SnPbCd6Se6Te2 (Pm)

This crystal was derived from SnGe3Se3Te (R3m; itself made from GeSe by substitution) by replacing 50% of the Sn by Pb in an ordered pattern, then replacing Ge by Cd.

How was it computed?
We optimised the atoms and lattice with plane-wave PBEsol in VASP, keeping the symmetry. For comparison we relaxed it with the machine-learned potential MACE-MPA-0.

Computing times, on virtual CPUs of a shared Intel Xeon server
Method | k-points | One run
PBEsol (VASP) | 8×5×3 | 4.5 min on 4 CPUs
r2SCAN (VASP) | 8×5×3 | 7.9 min on 6 CPUs
MACE-MPA-0 | n/a | under 1 s on 1 CPU
One run is the wall time to compute the 16-atom cell from scratch, at fixed geometry with those k-points, plus any analysis of its bands, orbitals and charges, which differs between methods.

A machine-learned potential finds that this structure, once disturbed, distorts and gains at least 29 meV per atom. The density of states is a broadened average over interpolated bands, and can be 20% or more from the value at the Fermi level itself.

What does the calculation predict?
Property | Method and value
Formation energy (eV/atom) | PBEsol gives −0.419, MACE-MPA-0 gives −0.439
Volume per atom (Å³) | PBEsol gives 24.64, MACE-MPA-0 gives 26.14
Density of states within 0.4 eV of E_F (states/eV per atom) | PBEsol gives 0.14

It has no band gap in PBEsol.

What is known of its stability?
At 0 K, MACE-MPA-0 finds a vibration that is very soft or unstable.

Where are the atoms?
The crystal is monoclinic (Pm). Its primitive cell in extended XYZ format, in Å:
16
Lattice="4.1133 0 0 0 -7.1289 -0.0015 0 2.3734 -13.4423" pbc="T T T"
Cd 0 -0.005 -0.311
Cd 2.057 -3.561 -0.282
Cd 0 -4.752 -3.433
Cd 2.057 -1.185 -3.435
Cd 2.057 -5.943 -6.584
Cd 0 -2.378 -6.543
Se 2.057 -5.941 -1.81
Se 0 -2.387 -1.807
Se 0 0.013 -5.004
Se 2.057 -3.567 -4.992
Se 0 -4.709 -8.14
Se 2.057 -1.236 -8.099
Pb 0 -0.004 -9.915
Sn 2.057 -3.566 -9.93
Te 2.057 1.214 -11.931
Te 0 -2.41 -11.892